InAlBSb3 (Imm2)

The starting structure is that of InGaAlSb3 (Imm2), with Ga replaced by B.

Structure relaxed by r2SCAN in our DFT code. Relaxed separately: PBEsol (our DFT code) and the machine-learned potential PET-MAD-S 1.6.

Computing times, on virtual CPUs of a shared AMD EPYC server
Method | k-points | One run
r2SCAN (our DFT code) | 9×9×9 | 80 s on 2 CPUs
r2SCAN (VASP) | 9×9×9 | not given
PBEsol (our DFT code) | 9×9×9 | 85 s on 1 CPU
v2-sregTM (VASP) | 9×9×9 | not given
r2SCAN+D3(BJ) (our DFT code) | 9×9×9 | 80 s on 1 CPU
HSE06 (VASP) | 8×8×8 | not given
PET-MAD-S 1.6 | n/a | under 1 s on 1 CPU
One run is the wall time to compute the 6-atom cell from scratch, at fixed geometry with those k-points, plus any analysis of its bands, orbitals and charges, which differs between methods. HSE06 (VASP) takes its exact exchange from every second k-point along each axis.

The hardness isn't simulated, but is estimated as 0.151 times the shear modulus, by Teter's empirical rule. In tests on known covalent crystals, that was typically within 20% of the measured hardness, and at times 50% off. It leaves out the hardening of real samples by alloying, dopants and other defects. The density of states is a broadened average over interpolated bands, and can be 20% or more from the value at the Fermi level itself.

The crystal is orthorhombic (Imm2). Its primitive cell in fractional coordinates:
a, b, c = 4.182, 4.2, 9.744 Å; α, β, γ = 102.45°, 102.39°, 90°
B 0.9967 0.9967 0.9934
Al 0.3426 0.3426 0.6852
In 0.6602 0.6602 0.3204
Sb 0.2578 0.7578 0.5156
Sb 0.5626 0.0626 0.1252
Sb 0.9301 0.4301 0.8602

At 0 K, PBEsol finds no imaginary vibration at the zone centre. In r2SCAN it is unstable against its elements.

Property | Method and value
Formation energy (eV/atom) | r2SCAN gives 0.137, PBEsol gives 0.247, PET-MAD-S 1.6 gives 0.125
Volume per atom (Å³) | r2SCAN gives 27.17, PBEsol gives 26.69, PET-MAD-S 1.6 gives 26.95
Bulk modulus (GPa) | PBEsol gives 59, PET-MAD-S 1.6 gives 58
Vickers hardness estimate (GPa) | PBEsol gives 4.2, PET-MAD-S 1.6 gives 4.5
Density of states at E_F (states/eV per atom) | r2SCAN gives 0.03, PBEsol gives 0.08
Shear modulus (GPa) | PBEsol gives 28, PET-MAD-S 1.6 gives 30

It has no band gap in r2SCAN.